Relaxed structures: SnPb2CGe2

One point defect at a time was put into SnPb2CGe2: Ge vacancy (next to 4 Pb); Sn vacancy; Ge-on-Sn antisite. The perfect cell has 24 atoms. Its lattice was held, and the atoms relaxed.

A neutral Ge vacancy (next to 4 Pb) in SnPb2CGe2 (P3m1), 24-atom cell, relaxed in PBE (GPAW):
{"group": "P3m1", "cell": {"a": 8.464, "c": 10.571}, "sites": [["C", "1b", "1/3", "2/3", 0.236], ["C", "3d", 0.3373, 0.1686, 0.2431], ["Ge", "1c", "2/3", "1/3", 0.9281], ["Ge", "3d", 0.0209, 0.5104, 0.5742], ["Ge", "3d", 0.1665, 0.3329, 0.9273], ["Pb", "1a", 0, 0, 0.32], ["Pb", "1c", "2/3", "1/3", 0.6633], ["Pb", "3d", 0.1362, 0.2724, 0.6639], ["Pb", "3d", 0.5014, 0.0029, 0.3071], ["Sn", "1b", "1/3", "2/3", 0.0294], ["Sn", "3d", 0.3299, 0.165, 0.0363]]}

A neutral Sn vacancy in SnPb2CGe2 (P3m1), 24-atom cell, relaxed in PBE (GPAW):
{"group": "P3m1", "cell": {"a": 8.464, "c": 10.571}, "sites": [["C", "1a", 0, 0, 0.9904], ["C", "3d", 0.0055, 0.5028, 0.2436], ["Ge", "1b", "1/3", "2/3", 0.9416], ["Ge", "1c", "2/3", "1/3", 0.5888], ["Ge", "3d", 0.1651, 0.3303, 0.5764], ["Ge", "3d", 0.27, 0.135, 0.958], ["Pb", "1b", "1/3", "2/3", 0.6843], ["Pb", "1c", "2/3", "1/3", 0.3139], ["Pb", "3d", 0.1875, 0.3749, 0.3114], ["Pb", "3d", 0.3293, 0.1646, 0.6927], ["Sn", "3d", 0.5005, 0.001, 0.0343]]}

A neutral Ge-on-Sn antisite in SnPb2CGe2 (P3m1), 24-atom cell, relaxed in PBE (GPAW):
{"group": "P3m1", "cell": {"a": 8.464, "c": 10.571}, "sites": [["C", "1a", 0, 0, 0.2256], ["C", "3d", 0.0012, 0.5006, 0.2388], ["Ge", "1a", 0, 0, 0.0364], ["Ge", "1b", "1/3", "2/3", 0.9313], ["Ge", "1c", "2/3", "1/3", 0.573], ["Ge", "3d", 0.1646, 0.3291, 0.5643], ["Ge", "3d", 0.3173, 0.1586, 0.9417], ["Pb", "1b", "1/3", "2/3", 0.6701], ["Pb", "1c", "2/3", "1/3", 0.3035], ["Pb", "3d", 0.1665, 0.333, 0.2977], ["Pb", "3d", 0.3302, 0.1651, 0.6803], ["Sn", "3d", 0.0002, 0.5001, 0.0305]]}
